Relaxed structures: Sr2RuCdO6

In Sr2RuCdO6, a fraction x of the Sr atoms was replaced by Ba. Every composition used one cell of 10 atoms with 2 of these sites, and the atoms and the lattice relaxed.

BaSrRuCdO6 (Cm), spin-polarized, relaxed in r2SCAN:
{"group": "Cm", "cell": {"a": 10.005, "b": 5.784, "c": 5.87, "beta": 125.13}, "sites": [["Ba", "2a", 0.2492, 0, 0.7483], ["Cd", "2a", 0.4968, 0.5, 0.9986], ["O", "2a", 0.2271, 0.5, 0.808], ["O", "2a", 0.2708, 0, 0.2174], ["O", "4b", 0.0393, 0.2752, 0.3027], ["O", "4b", 0.4638, 0.2421, 0.6813], ["Ru", "2a", 0.4994, 0, 0.4984], ["Sr", "2a", 0.2505, 0.5, 0.2613]]}

BaSrRuCdO6 (Cm), spin-polarized, relaxed in PBEsol:
{"group": "Cm", "cell": {"a": 9.926, "b": 5.737, "c": 5.85, "beta": 124.96}, "sites": [["Ba", "2a", 0.2484, 0, 0.7464], ["Cd", "2a", 0.4969, 0.5, 0.9991], ["O", "2a", 0.2265, 0.5, 0.8131], ["O", "2a", 0.2711, 0, 0.21], ["O", "4b", 0.0436, 0.2737, 0.3078], ["O", "4b", 0.4595, 0.2432, 0.6767], ["Ru", "2a", 0.4997, 0, 0.4989], ["Sr", "2a", 0.2513, 0.5, 0.2636]]}

BaSrRuCdO6 (Cm), spin-polarized, relaxed in HSE06:
{"group": "Cm", "cell": {"a": 9.962, "b": 5.805, "c": 5.86, "beta": 125.35}, "sites": [["Ba", "2a", 0.2504, 0, 0.7478], ["Cd", "2a", 0.4971, 0.5, 0.9941], ["O", "2a", 0.2213, 0.5, 0.8072], ["O", "2a", 0.2755, 0, 0.2274], ["O", "4b", 0.0385, 0.2775, 0.3003], ["O", "4b", 0.4623, 0.2414, 0.6807], ["Ru", "2a", 0.001, 0.5, 0.4957], ["Sr", "2a", 0.2529, 0.5, 0.2658]]}

Ba2RuCdO6 (C2/m), spin-polarized, relaxed in r2SCAN (doubtful: two programs disagree under PBEsol):
{"group": "C2/m", "cell": {"a": 10.167, "b": 5.865, "c": 5.89, "beta": 125.34}, "sites": [["Ba", "4i", 0.2499, 0, 0.7495], ["Cd", "2a", 0, 0, 0], ["O", "4i", 0.2301, 0.5, 0.7583], ["O", "8j", 0.0144, 0.2692, 0.2848], ["Ru", "2d", 0, 0.5, 0.5]]}

Ba2RuCdO6 (C2/m), spin-polarized, relaxed in PBEsol (doubtful: two programs disagree under PBEsol):
{"group": "C2/m", "cell": {"a": 10.083, "b": 5.807, "c": 5.881, "beta": 125.39}, "sites": [["Ba", "4i", 0.2496, 0, 0.748], ["Cd", "2a", 0, 0, 0], ["O", "4i", 0.23, 0.5, 0.7773], ["O", "8j", 0.025, 0.2678, 0.2967], ["Ru", "2d", 0, 0.5, 0.5]]}
